V2Mo2S4Te3Se (Pm)

V2Mo2S4Te3Se was derived from WMoS2Te2 (R3m; itself made from WS2 by substitution) by replacing W by V, then replacing 25% of the Te by Se in an ordered pattern.

How was it computed?
rev-vdW-DF2: plane-wave DFT (VASP), gave the structure
HSE06+D3(BJ): hybrid DFT (VASP), at the rev-vdW-DF2 geometry

Computing times, on virtual CPUs of a shared Intel Xeon server
Method | k-points | One run
rev-vdW-DF2 (VASP) | 10×6×3 | not given
r2SCAN+D3(BJ) (VASP) | 10×6×3 | not given
TM (VASP) | 10×6×3 | not given
HSE06+D3(BJ) (VASP) | 6×3×2 | not given
PBEsol+DMFT (w2dynamics) | 10×6×4 | 23 min on 16 CPUs
One run is the wall time to compute the 12-atom cell from scratch, at fixed geometry with those k-points, plus any analysis of its bands, orbitals and charges, which differs between methods. DMFT's k-points and times are for primitive cells, which can have fewer atoms, and one run covers its bands and all the iterations of its loop.

The formation energy's elemental references include the S8 molecule. The density of states is a broadened average over interpolated bands, and can be 20% or more from the value at the Fermi level itself. Bulk V2Mo2S4Te3Se was computed with parallel spins. At its relaxed geometry under rev-vdW-DF2, one antiparallel start ends about 40 meV per magnetic atom higher, and no other order was tried.

Where are the atoms?
The crystal is monoclinic (Pm). Its primitive cell in extended XYZ format, in Å:
12
Lattice="3.3294 0 0 0 -5.7645 -0.0021 0 1.9169 -12.9288" pbc="T T T"
S 0 -3.843 -1.698
S 1.665 -0.953 -1.763
S 0 -0.005 -4.629
S 1.665 -2.887 -4.631
Mo 1.665 -4.811 -6.101
Mo 0 -1.924 -6.105
Se 1.665 0.958 -11.647
Te 0 -1.927 -11.428
Te 0 0.001 -8.034
Te 1.665 -2.891 -8.027
V 0 -0.03 -0.366
V 1.665 -2.846 -0.385

What is known of its stability?
Its rev-vdW-DF2 energy of mixing from VMoS2Te2 and VMoS2Se2 in the R3m structure is +4 meV/atom.

What does the calculation predict?
Property | rev-vdW-DF2 | HSE06+D3(BJ)
Formation energy (eV/atom) | −0.675 | n/a
Spin moment per atom (μB) | 0.12 | 0.17
Volume per atom (Å³) | 20.68 | n/a
Density of states within 0.4 eV of E_F (states/eV per atom) | 0.37 | n/a

It has no band gap in rev-vdW-DF2, and the states at the Fermi level are mainly V d. Dynamical mean-field theory (PBEsol+DMFT in w2dynamics; U = 3.2 eV and J = 0.53 eV on Mo d; U = 4.9 eV and J = 0.64 eV on V d; a static U of 3 eV on S p and 3 eV on Se p and 2 eV on Te p) describes the paramagnet at 600 K. Such results depend on U and J, and some true Mott insulators stay metals. The paramagnet is a metal whose quasiparticles are damped, so its mass enhancement is rough. It has a mass enhancement of 1.6 and no large unscreened d moment.